Relaxed structures: Ti3Ni13

The amount of V in Ti3Ni13 was varied, by putting it in place of one Ti atom (site 1 of 2) in cells of 48 and 32 atoms. In each cell the atoms and the lattice relaxed.

Ti3Ni13 (P-6m2), spin-polarized, relaxed in r2SCAN (doubtful):
{"group": "P-6m2", "cell": {"a": 5.022, "c": 8.205}, "sites": [["Ni", "1f", "2/3", "1/3", 0.5], ["Ni", "3j", 0.5061, 0.0122, 0], ["Ni", "3k", 0.1607, 0.3214, 0.5], ["Ni", "6n", 0.3355, 0.1678, 0.2523], ["Ti", "1a", 0, 0, 0], ["Ti", "2h", "1/3", "2/3", 0.2467]]}

Ti3Ni13 (P-6m2), spin-polarized, relaxed in HISS (doubtful):
{"group": "P-6m2", "cell": {"a": 5.046, "c": 8.234}, "sites": [["Ni", "1f", "2/3", "1/3", 0.5], ["Ni", "3j", 0.5054, 0.0107, 0], ["Ni", "3k", 0.1682, 0.3364, 0.5], ["Ni", "6n", 0.3332, 0.1666, 0.2487], ["Ti", "1a", 0, 0, 0], ["Ti", "2h", "1/3", "2/3", 0.2365]]}

V substituting for Ti (site 1 of 2) in Ti3Ni13 (P-6m2), 11.1% V, spin-polarized, relaxed in PBEsol:
{"group": "P-62m", "cell": {"a": 8.655, "c": 8.147}, "sites": [["Ni", "3f", 0, 0.5062, 0], ["Ni", "3g", 0, 0.1616, 0.5], ["Ni", "3g", 0, 0.6677, 0.5], ["Ni", "6i", 0, 0.8341, 0.2492], ["Ni", "6j", 0.1603, 0.8304, 0], ["Ni", "6k", 0.1715, 0.5055, 0.5], ["Ni", "12l", 0.1649, 0.6676, 0.2518], ["Ti", "2c", "1/3", "2/3", 0], ["Ti", "6i", 0, 0.3341, 0.2494], ["V", "1a", 0, 0, 0]]}

V substituting for Ti (site 1 of 2) in Ti3Ni13 (P-6m2), 11.1% V, spin-polarized, relaxed in r2SCAN (doubtful):
{"group": "P-62m", "cell": {"a": 8.685, "c": 8.192}, "sites": [["Ni", "3f", 0, 0.507, 0], ["Ni", "3g", 0, 0.1606, 0.5], ["Ni", "3g", 0, 0.6677, 0.5], ["Ni", "6i", 0, 0.8348, 0.2492], ["Ni", "6j", 0.1596, 0.8298, 0], ["Ni", "6k", 0.1725, 0.5064, 0.5], ["Ni", "12l", 0.1658, 0.6675, 0.2518], ["Ti", "2c", "1/3", "2/3", 0], ["Ti", "6i", 0, 0.3341, 0.2473], ["V", "1a", 0, 0, 0]]}

V substituting for Ti (site 1 of 2) in Ti3Ni13 (P-6m2), 16.7% V, spin-polarized, relaxed in PBEsol:
{"group": "P-6m2", "cell": {"a": 4.993, "c": 16.279}, "sites": [["Ni", "2i", "2/3", "1/3", 0.2483], ["Ni", "3j", 0.5048, 0.0096, 0], ["Ni", "3k", 0.5054, 0.0108, 0.5], ["Ni", "6n", 0.1615, 0.323, 0.2492], ["Ni", "6n", 0.3328, 0.1664, 0.1237], ["Ni", "6n", 0.3371, 0.1685, 0.3734], ["Ti", "1b", 0, 0, 0.5], ["Ti", "2h", "1/3", "2/3", 0.1252], ["Ti", "2h", "1/3", "2/3", 0.3754], ["V", "1a", 0, 0, 0]]}

V substituting for Ti (site 1 of 2) in Ti3Ni13 (P-6m2), 16.7% V, spin-polarized, relaxed in r2SCAN (doubtful):
{"group": "P-6m2", "cell": {"a": 5.011, "c": 16.365}, "sites": [["Ni", "2i", "2/3", "1/3", 0.2481], ["Ni", "3j", 0.5054, 0.0108, 0], ["Ni", "3k", 0.506, 0.0121, 0.5], ["Ni", "6n", 0.1605, 0.3211, 0.2493], ["Ni", "6n", 0.3313, 0.1656, 0.1237], ["Ni", "6n", 0.3356, 0.1678, 0.3734], ["Ti", "1b", 0, 0, 0.5], ["Ti", "2h", "1/3", "2/3", 0.1242], ["Ti", "2h", "1/3", "2/3", 0.3763], ["V", "1a", 0, 0, 0]]}
